Ca2VO3 (Immm)

The starting structure is a calculated one from the Alexandria database (agm005883126).

We optimised the atoms and lattice with plane-wave HSE06 in our DFT code, keeping the symmetry. We then ran PBEsol+U+SOC (VASP; U = 3.1 eV on V d) on the result. For comparison we relaxed it with r2SCAN (our DFT code).

Computing times, on virtual CPUs of a shared AMD EPYC server
Method | k-points | One run
HSE06 (our DFT code) | 3×3×3 | 66 s on 1 CPU
r2SCAN (our DFT code) | 6×6×5 | 93 s on 1 CPU
PBEsol+U+SOC (VASP) | 6×6×5 | not given
r2SCAN+D3(BJ) (our DFT code) | 6×6×5 | 73 s on 1 CPU
HISS (our DFT code) | 3×3×3 | 88 s on 1 CPU
PBEsol+DMFT (w2dynamics) | 10×10×10 | not given
One run is the wall time to compute the 12-atom cell from scratch, at fixed geometry with those k-points, plus any analysis of its bands, orbitals and charges, which differs between methods. Semilocal runs correct the energies, forces and stresses of HSE06 (our DFT code) and HISS (our DFT code) for a coarse k-mesh, and a single run's time leaves them out. DMFT's k-points and times are for primitive cells, which can have fewer atoms, and one run covers its bands and all the iterations of its loop.

The HSE06 k-mesh is coarse, which can put its gap about 0.05 eV off. Bulk Ca2VO3 was computed with one antiparallel order, which can lower its symmetry. At its relaxed geometry under PBEsol, the parallel order ends about 215 meV per magnetic atom higher, and no other order was tried.

data_Ca2VO3
_symmetry_space_group_name_H-M 'Immm'
_symmetry_Int_Tables_number 71
_cell_length_a 3.267
_cell_length_b 4.635
_cell_length_c 9.767
_cell_angle_alpha 90
_cell_angle_beta 90
_cell_angle_gamma 90
loop_
_atom_site_label
_atom_site_fract_x
_atom_site_fract_y
_atom_site_fract_z
O1 0 0.5 0
O2 0.5 0 0.1538
Ca1 0 0 0.3345
V1 0 0 0

Ca has 6 O at 2.30 to 2.40 Å; V has 6 O at 2.22 to 2.32 Å.

Property | Method and value
Band gap (eV) | HSE06 gives 3.58, r2SCAN gives 2.21, PBEsol+U+SOC gives 2.43
Formation energy (eV/atom) | HSE06 gives −2.799, r2SCAN gives −2.856
Volume per atom (Å³) | HSE06 gives 12.33, r2SCAN gives 12.25

In HSE06 the gap is indirect. All-electron PBEsol in the program FLEUR disagrees on the band gap, giving 1.12 eV. PBEsol in our DFT code disagrees on the band gap, giving 1.12 eV. Dynamical mean-field theory (PBEsol+DMFT in w2dynamics; U = 5.8 eV and J = 0.64 eV on V d; a static U of 8 eV on O p) describes the paramagnet at 600 K. Such results depend on U and J, and a gap is typically 0.6 eV off. The paramagnet is an insulator, whose states are 88% V d just below the gap and 77% just above. It has a gap of about 3.2 eV and unscreened d moments of up to 2.9 μB.

At 0 K, HSE06 finds no imaginary vibration at the zone centre.